Relaxed structures: InGa2Al2As5

In InGa2Al2As5, one Ga atom in 6 (site 2 of 2) was replaced by Fe or Sn. All runs used one cell of 30 atoms, in which the atoms and the lattice relaxed.

InGa2Al2As5 (Imm2), relaxed in PBE (VASP):
{"group": "Imm2", "cell": {"a": 4.115, "b": 4.119, "c": 29.202}, "sites": [["Al", "2b", 0, 0.5, 0.4016], ["Al", "2b", 0, 0.5, 0.5957], ["As", "2a", 0, 0, 0.0474], ["As", "2a", 0, 0, 0.2561], ["As", "2a", 0, 0, 0.4497], ["As", "2a", 0, 0, 0.6432], ["As", "2a", 0, 0, 0.8534], ["Ga", "2b", 0, 0.5, 0.8045], ["Ga", "2b", 0, 0.5, 0.9986], ["In", "2b", 0, 0.5, 0.1998]]}

Fe substituting for Ga (site 2 of 2) in InGa2Al2As5 (Imm2), 1 in 6, spin-polarized, relaxed in PBE (VASP):
30
Lattice="4.1063 4.1161 0 4.1069 -8.2328 0 -2.0532 -2.058 -14.577" pbc="T T T"
As 4.107 -6.175 -13.197
As -0.001 -2.057 -13.194
As 4.108 -2.06 -13.194
Al 0 -4.116 -11.787
Al 4.103 -4.12 -11.788
Al 0.003 0.003 -11.788
As 2.054 -8.233 -10.399
As 2.051 -4.116 -10.39
As 2.055 -0.001 -10.39
In 2.033 -6.179 -8.742
In 2.053 -2.058 -8.728
In 2.073 2.062 -8.742
As 4.107 -6.175 -7.108
As 0.003 -2.113 -7.047
As 4.103 -2.004 -7.047
Ga 4.1 -4.113 -5.702
Ga 0.007 -0.004 -5.702
Fe 4.107 0 -5.694
As 2.012 -4.114 -4.312
As 6.16 -4.117 -4.276
As 2.095 -0.002 -4.312
Al 2.053 -2.058 -2.896
Al 6.158 -2.046 -2.887
Al 2.055 2.045 -2.887
As 4.107 -6.175 -1.477
As 4.105 -2.057 -1.477
As 4.108 2.057 -1.477
Ga 4.107 -4.116 -0.052
Ga 0 0 -0.052
Ga 4.107 0 -0.049

Sn substituting for Ga (site 2 of 2) in InGa2Al2As5 (Imm2), 1 in 6, relaxed in PBE (VASP):
30
Lattice="4.1421 4.1702 0 4.142 -8.3403 0 -2.071 -2.0851 -14.6992" pbc="T T T"
As 4.142 -6.255 -13.3
As 0.007 -2.088 -13.298
As 4.135 -2.082 -13.298
Al 0 -4.17 -11.911
Al 4.136 -4.167 -11.911
Al 0.006 -0.003 -11.911
As 2.071 -8.34 -10.535
As 2.063 -4.193 -10.515
As 2.079 0.023 -10.515
In 2.098 -6.28 -8.873
In 6.186 -6.23 -8.873
In 2.071 -2.085 -8.921
As 4.136 -2.246 -7.261
As 0.006 -1.924 -7.261
As 4.142 -6.255 -7.178
Sn 4.142 0 -5.783
Ga 4.108 -8.288 -5.742
Ga 4.176 -4.222 -5.742
As 6.213 -4.17 -4.281
As 2.189 -4.176 -4.202
As 1.953 0.006 -4.202
Al 6.202 -6.229 -2.844
Al 2.071 -2.085 -2.823
Al 6.224 -2.111 -2.844
As 4.15 -2.08 -1.45
As 4.134 2.08 -1.45
As 4.142 -6.255 -1.439
Ga 4.136 -4.168 -0.024
Ga 0.006 -0.002 -0.024
Ga 4.142 0 -0.028
